Computed properties of Hf2TaMn3 (R-3m)

Hf2TaMn3 was modelled from Hf2MoMn3 (R-3m) by replacing Mo by Ta.

Our DFT code relaxed the cell in r2SCAN, with our DFT code's soft PAW datasets, plane waves to 500 eV, Gaussian smearing of 0.1 eV. A copy was also relaxed with the hybrid HSE03 (our DFT code) and PBEsol (our DFT code).

Computing times, on virtual CPUs of a shared AMD EPYC server
Method | k-points | One run
r2SCAN (our DFT code) | 9×9×9 | 2.2 min on 1 CPU
PBEsol (our DFT code) | 9×9×9 | 92 s on 1 CPU
r2SCAN+SOC (VASP) | 9×9×9 | not given
SCAN (VASP) | 9×9×9 | not given
HSE03 (our DFT code) | 7×7×7 | 72 s on 12 CPUs
PBEsol+DMFT (w2dynamics) | 10×10×10 | not given
One run is the wall time to compute the 6-atom cell from scratch, at fixed geometry with those k-points, plus any analysis of its bands, orbitals and charges, which differs between methods. DMFT's k-points and times are for primitive cells, which can have fewer atoms, and one run covers its bands and all the iterations of its loop.

r2SCAN tends to overstate a metal's moments. The formation energy's elemental references include antiferromagnetic fcc Mn. HSE03 tends to make a metal's bands too wide and its moments too large, so a GGA is often nearer to measurement. HSE03 is the screened hybrid HSE with about the range that was first printed for it, which is shorter than HSE06's. Bulk Hf2TaMn3 was computed with parallel spins. At its relaxed geometry under PBEsol, one antiparallel start ends about 20 meV per magnetic atom higher, and no other order was tried. That test may not hold for r2SCAN, which finds much larger moments.

Property | Method and value
Formation energy (eV/atom) | r2SCAN gives −0.110, PBEsol gives −0.218
Spin moment per atom (μB) | r2SCAN gives 0.67, HSE03 gives 1.32, PBEsol gives 0.30
Volume per atom (Å³) | r2SCAN gives 16.11, PBEsol gives 15.06
Bulk modulus (GPa) | r2SCAN gives 128, PBEsol gives 192

It has no band gap in r2SCAN, and the states at the Fermi level are mainly Mn d and Hf d. It has none in HSE03 either. Dynamical mean-field theory (PBEsol+DMFT in w2dynamics; U = 6 eV and J = 0.76 eV on Mn d) describes the paramagnet at 600 K. Such results depend on U and J. The paramagnet is a metal whose quasiparticles are damped, so its mass enhancement is rough. It has a mass enhancement of 2.1 and unscreened d moments of up to 1.0 μB.

At 0 K, PBEsol finds no imaginary vibration at the zone centre.

The crystal is trigonal (R-3m). Its primitive cell in POSCAR format:
Hf2TaMn3
1.0
2.6287 1.5177 4.0389
-2.6287 1.5177 4.0389
0 -3.0353 4.0389
Mn Ta Hf
3 1 2
Direct
0 0 0.5
0.5 0 0
0 0.5 0
0 0 0
0.3751 0.3751 0.3751
0.6249 0.6249 0.6249